Relaxed structures: CuInO2

In CuInO2, one In atom in 7 was replaced by Be, Gd or Lu. All runs used one cell of 28 atoms, in which the atoms and the lattice relaxed.

Be substituting for In in CuInO2 (R-3m), 1 in 7, spin-polarized, relaxed in PBEsol (our DFT code):
28
Lattice="4.8517 -0.9335 -5.8053 -3.2343 -3.7345 -5.805 -1.6169 4.6681 -5.8051" pbc="T T T"
O -0.009 -0.017 -15.615
O 0.007 -2.134 -13.46
O -1.619 0.93 -13.456
O 1.584 0.868 -13.45
Cu 0.015 -1.984 -11.63
Cu -1.62 0.929 -11.636
Cu 1.516 0.949 -11.644
O 1.549 0.982 -9.87
O 0.013 -1.871 -9.809
O -1.619 0.93 -9.819
In -3.247 -0.076 -8.759
In 0.066 0.024 -8.759
In -1.677 2.843 -8.759
In -1.68 -2.803 -8.741
In 1.647 -2.753 -8.741
In 1.645 2.744 -8.742
Be 3.233 -0.004 -7.91
O 1.84 -0.798 -7.655
O -1.55 -0.934 -7.644
O -0.04 1.922 -7.645
Cu -1.588 -1.034 -5.838
Cu 1.707 -0.865 -5.825
Cu 4.743 -0.894 -5.826
Cu 0.066 1.941 -5.838
O -1.632 -1.02 -4.064
O 0.076 1.895 -4.064
O 1.607 -0.924 -4.004
O -0.235 0.121 -1.851

Be substituting for In in CuInO2 (R-3m), 1 in 7, spin-polarized, relaxed in r2SCAN (VASP):
28
Lattice="4.8568 -0.9342 -5.8455 -3.2404 -3.7396 -5.8471 -1.6208 4.6762 -5.8479" pbc="T T T"
O -0.015 -0.02 -15.719
O 0.002 -2.139 -13.556
O -1.626 0.934 -13.556
O 1.581 0.87 -13.552
Cu 0.014 -1.967 -11.71
Cu -1.624 0.937 -11.719
Cu 1.516 0.948 -11.732
O 0.015 -1.871 -9.873
O -1.625 0.934 -9.888
O 1.526 0.998 -9.949
In -1.686 -2.805 -8.805
In 1.648 -2.755 -8.806
In -3.254 -0.076 -8.824
In 0.064 0.025 -8.825
In 1.644 2.747 -8.805
In -1.682 2.849 -8.823
Be 3.234 -0.004 -7.939
O -1.552 -0.931 -7.706
O 1.842 -0.797 -7.708
O -0.044 1.925 -7.706
Cu -1.578 -1.024 -5.886
Cu 1.685 -0.875 -5.861
Cu 4.763 -0.91 -5.861
Cu 0.057 1.94 -5.886
O -1.633 -1.047 -4.102
O 0.1 1.911 -4.102
O 1.604 -0.922 -4.024
O -0.237 0.122 -1.861

Gd substituting for In in CuInO2 (R-3m), 1 in 7, spin-polarized, relaxed in PBEsol (our DFT code):
{"group": "R-3", "cell": {"a": 8.858, "c": 17.228}, "sites": [["Cu", "3a", 0, 0, 0], ["Cu", "18f", 0.0509, 0.8025, 0.6666], ["Gd", "3b", 0, 0, 0.5], ["In", "18f", 0.0442, 0.8099, 0.1673], ["O", "6c", 0, 0, 0.106], ["O", "18f", 0.0457, 0.8077, 0.772], ["O", "18f", 0.0512, 0.8003, 0.5616]]}

Gd substituting for In in CuInO2 (R-3m), 1 in 7, spin-polarized, relaxed in r2SCAN (VASP):
{"group": "R-3", "cell": {"a": 8.872, "c": 17.355}, "sites": [["Cu", "3a", 0, 0, 0], ["Cu", "18f", 0.0514, 0.8019, 0.6667], ["Gd", "3b", 0, 0, 0.5], ["In", "18f", 0.0441, 0.81, 0.1674], ["O", "6c", 0, 0, 0.1063], ["O", "18f", 0.0459, 0.8077, 0.7722], ["O", "18f", 0.0515, 0.7996, 0.5615]]}

Lu substituting for In in CuInO2 (R-3m), 1 in 7, relaxed in PBEsol (our DFT code):
{"group": "R-3", "cell": {"a": 8.801, "c": 17.227}, "sites": [["Cu", "3a", 0, 0, 0], ["Cu", "18f", 0.049, 0.806, 0.6664], ["In", "18f", 0.0461, 0.8097, 0.167], ["Lu", "3b", 0, 0, 0.5], ["O", "6c", 0, 0, 0.1057], ["O", "18f", 0.0467, 0.8084, 0.772], ["O", "18f", 0.0489, 0.8067, 0.5612]]}

Lu substituting for In in CuInO2 (R-3m), 1 in 7, relaxed in r2SCAN (VASP):
{"group": "R-3", "cell": {"a": 8.81, "c": 17.356}, "sites": [["Cu", "3a", 0, 0, 0], ["Cu", "18f", 0.0492, 0.8054, 0.6665], ["In", "18f", 0.046, 0.8098, 0.167], ["Lu", "3b", 0, 0, 0.5], ["O", "6c", 0, 0, 0.106], ["O", "18f", 0.0467, 0.8084, 0.7722], ["O", "18f", 0.0491, 0.8059, 0.5611]]}
